Crystal record: MoTaCSi (R3m)

This crystal was modelled from WTiCSi (R3m; itself made from TaC by substitution) by replacing Ti by Ta, then replacing W by Mo.

r2SCAN: meta-GGA DFT (VASP), gave the structure
SevenNet-l3i5: machine-learned potential, relaxed for itself
LDA: plane-wave DFT (VASP), relaxed for itself

Computing times, on virtual CPUs of a shared server
Method | k-points | One run
r2SCAN (VASP) | 14×14×14 | not given
r2SCAN (GPAW) | 14×14×14 | 7 min on 8 CPUs
LDA (VASP) | 14×14×14 | not given
revTPSS (VASP) | 14×14×14 | not given
SevenNet-l3i5 | n/a | under 1 s on 1 CPU
One run is the wall time to compute the 4-atom cell from scratch, at fixed geometry with those k-points, plus any analysis of its bands, orbitals and charges, which differs between methods.

A machine-learned potential finds that this structure, once disturbed, distorts and gains at least 11 meV per atom. The density of states is a broadened average over interpolated bands, and can be 20% or more from the value at the Fermi level itself. The formation energy's elemental references include diamond-cubic C. The Fermi velocity is from interpolated bands, which at times puts it 10 to 20% too low.

The crystal is trigonal (R3m). Its primitive cell in fractional coordinates:
a, b, c = 3.105, 3.105, 6.736 Å; α, β, γ = 103.33°, 103.33°, 60°
C 0.7526 0.7526 0.2578
Si 0.2478 0.2478 0.7433
Ta 0.0235 0.0235 0.0704
Mo 0.4761 0.4761 0.4284

Property | r2SCAN | SevenNet-l3i5 | LDA
Formation energy (eV/atom) | −0.209 | −0.361 | −0.275
Volume per atom (Å³) | 13.56 | 13.51 | 13.14
Bulk modulus (GPa) | n/a | 192 | n/a
Density of states at E_F (states/eV per atom) | 0.77 | n/a | 0.78
Mean Fermi velocity (10⁵ m/s) | 3.9 | n/a | 3.9

It has no band gap in r2SCAN, and the states at the Fermi level are mainly Mo d and Ta d.

At 0 K, SevenNet-l3i5 finds no imaginary vibration in a supercell of 16 atoms.